Relaxed structures: Sr2Zn4GeSi3

One point defect at a time was put into Sr2Zn4GeSi3: Si-on-Zn antisite (site 3 of 3); H interstitial; O interstitial. The perfect cell has 30 atoms. Its lattice was held, and the atoms relaxed.

A neutral Si-on-Zn antisite (site 3 of 3) in Sr2Zn4GeSi3 (P-4m2), 30-atom cell, relaxed in r2SCAN:
30
Lattice="4.2949 4.2949 0 -8.5898 4.2949 0 0 0 10.4923" pbc="T T T"
Zn -4.295 4.295 0.013
Zn -2.147 6.442 0.013
Si -6.457 4.312 1.388
Si -2.133 4.278 1.388
Si 2.147 4.295 1.384
Sr 0 2.147 2.63
Sr -4.311 2.16 2.594
Sr -4.279 6.43 2.594
Zn -6.445 4.297 3.848
Zn -2.145 4.293 3.848
Zn 2.147 4.295 3.882
Ge -2.189 2.166 5.272
Si -8.569 4.292 5.278
Si -4.295 4.295 5.266
Si -0.021 4.298 5.278
Ge -6.401 6.424 5.272
Ge -2.147 6.442 5.261
Si 0 2.147 6.541
Zn -4.272 6.436 6.677
Zn -0.023 6.449 6.677
Sr -6.425 4.285 7.893
Sr -2.165 4.305 7.893
Sr 2.147 4.295 7.864
Si 0 2.147 9.005
Si -4.301 2.15 9.108
Si -4.289 6.44 9.108
Zn -2.159 2.145 10.476
Zn 0.001 4.303 10.475
Zn -6.431 6.445 10.476
Zn -4.296 8.582 10.475

A neutral Si-on-Zn antisite (site 3 of 3) in Sr2Zn4GeSi3 (P-4m2), 30-atom cell, relaxed in PBEsol:
30
Lattice="4.2552 4.2552 0 -8.5104 4.2552 0 0 0 10.411" pbc="T T T"
Zn -4.255 4.255 0.013
Zn -2.128 6.383 0.014
Si -2.113 4.238 1.378
Si -6.398 4.272 1.378
Si 2.128 4.255 1.375
Sr -4.271 2.14 2.563
Sr 0 2.128 2.608
Sr -4.239 6.37 2.563
Zn -6.386 4.259 3.812
Zn -2.124 4.252 3.812
Zn 2.128 4.255 3.844
Ge -2.183 2.143 5.229
Si -4.255 4.255 5.224
Si -0.018 4.274 5.235
Ge -6.328 6.368 5.229
Ge -2.128 6.383 5.217
Si -4.237 8.492 5.235
Si 0 2.128 6.492
Zn -4.227 6.372 6.636
Zn -0.028 6.394 6.636
Sr -6.37 4.249 7.836
Sr -2.14 4.261 7.836
Sr 2.128 4.255 7.806
Si 0 2.128 8.941
Si -4.261 2.13 9.043
Si -4.249 6.38 9.043
Zn -0.002 0.001 10.394
Zn -2.129 2.124 10.395
Zn 2.129 2.131 10.395
Zn 0.002 4.254 10.394

A neutral H interstitial in Sr2Zn4GeSi3 (P-4m2), 30-atom cell, relaxed in r2SCAN:
31
Lattice="4.2949 4.2949 0 -8.5898 4.2949 0 0 0 10.4923" pbc="T T T"
Zn 0.013 4.341 0.063
Zn -4.264 8.286 0.17
Si -6.415 4.366 1.364
Si -2.131 4.363 1.39
Si 2.18 4.386 1.357
Sr -4.273 2.185 2.617
Sr 0.034 2.179 2.579
Sr -4.266 6.416 2.677
Zn -6.438 4.309 3.822
Zn -2.109 4.299 3.832
Zn 2.198 4.317 3.804
Ge -2.132 2.149 5.226
Si -8.564 4.316 5.242
Si -4.28 4.279 5.234
Si 0.05 4.319 5.207
Ge -6.417 6.463 5.223
Ge -2.118 6.457 5.234
Zn 0.03 2.204 6.595
Zn -4.275 6.439 6.629
Zn 0.021 6.428 6.639
Sr -2.139 4.277 7.838
Sr -6.422 4.272 7.87
Sr 2.198 4.294 7.865
Si 0.031 2.217 9.044
H 0.03 0.621 9.056
Si -4.266 6.314 9.073
Si 0.023 6.361 9.076
Zn -2.122 2.242 10.481
Zn 2.177 2.204 10.479
Zn -4.263 4.219 10.478
Zn -2.116 6.469 10.476

A neutral H interstitial in Sr2Zn4GeSi3 (P-4m2), 30-atom cell, relaxed in PBEsol:
31
Lattice="4.2552 4.2552 0 -8.5104 4.2552 0 0 0 10.411" pbc="T T T"
Zn 0.01 4.304 0.055
Zn -4.225 8.268 0.158
Si -6.346 4.319 1.359
Si -2.113 4.316 1.376
Si 2.149 4.336 1.35
Sr 0.03 2.157 2.549
Sr -4.236 2.164 2.588
Sr -4.23 6.366 2.629
Zn -6.381 4.268 3.788
Zn -2.098 4.259 3.792
Zn 2.168 4.274 3.771
Ge -2.103 2.132 5.187
Si -8.491 4.272 5.202
Si -4.241 4.25 5.194
Si 0.037 4.276 5.17
Ge -6.348 6.402 5.186
Ge -2.099 6.394 5.194
Zn -4.229 2.12 6.593
Zn 0.035 2.176 6.562
Zn -4.227 6.386 6.597
Sr -6.353 4.238 7.819
Sr -2.111 4.239 7.798
Sr 2.169 4.253 7.817
H 0.031 0.554 8.925
Si 0.031 2.191 8.992
Si -4.223 6.265 9.014
Si 0.025 6.315 9.007
Zn -2.099 2.207 10.398
Zn 2.155 2.178 10.398
Zn -4.222 4.184 10.4
Zn -2.097 6.418 10.399

A neutral O interstitial in Sr2Zn4GeSi3 (P-4m2), 30-atom cell, relaxed in r2SCAN:
31
Lattice="4.2949 4.2949 0 -8.5898 4.2949 0 0 0 10.4923" pbc="T T T"
Zn -0.003 0.093 0.009
Zn -2.152 2.226 0.031
Zn 2.152 2.235 0.025
Zn -4.311 4.341 0
Zn 0.017 4.388 0.038
Zn -2.143 6.497 0
Si -6.453 4.373 1.387
Si -2.154 4.373 1.393
Si 2.164 4.402 1.41
Sr -4.289 6.51 2.497
Sr -4.316 2.246 2.567
Sr 0.019 2.264 2.608
Zn -6.421 4.47 3.827
Zn -2.157 4.466 3.807
Zn 2.132 4.537 3.831
Si -4.314 8.235 5.061
Ge 2.223 2.351 5.218
Si -4.281 4.128 5.223
Si -0.001 4.302 5.205
Ge -2.187 2.385 5.28
Ge -2.193 6.546 5.254
O 0.014 0.369 6.539
Zn -4.309 6.129 6.691
Zn -0.028 6.362 6.7
Zn 0.038 2.375 6.756
Sr -6.534 4.311 7.913
Sr 2.243 4.38 7.913
Sr -2.15 4.319 7.965
Si -4.297 2.195 9.122
Si -4.308 6.462 9.127
Si 0.018 2.281 9.185

A neutral O interstitial in Sr2Zn4GeSi3 (P-4m2), 30-atom cell, relaxed in PBEsol:
31
Lattice="4.2552 4.2552 0 -8.5104 4.2552 0 0 0 10.411" pbc="T T T"
Zn -0.003 0.091 0.005
Zn -2.132 2.202 0.028
Zn 2.133 2.211 0.029
Zn -4.268 4.304 0.003
Zn 0.014 4.352 0.04
Zn -2.122 6.435 0.002
Si -6.394 4.325 1.377
Si -2.135 4.326 1.381
Si 2.144 4.353 1.399
Sr -4.276 2.223 2.547
Sr -4.25 6.446 2.481
Sr 0.014 2.237 2.586
Zn -6.366 4.419 3.792
Zn -2.144 4.412 3.771
Zn 2.101 4.483 3.797
Si -4.28 8.181 5
Ge -2.147 2.344 5.24
Ge 2.189 2.309 5.181
Si -4.248 4.113 5.174
Si -0.013 4.282 5.157
Ge -2.159 6.476 5.214
O 0.015 0.347 6.513
Zn -4.267 6.094 6.645
Zn 0.043 2.357 6.698
Zn -0.016 6.321 6.651
Sr -6.463 4.276 7.861
Sr -2.127 4.286 7.902
Sr 2.216 4.34 7.861
Si -4.255 2.182 9.05
Si 0.017 2.263 9.11
Si -4.266 6.412 9.059
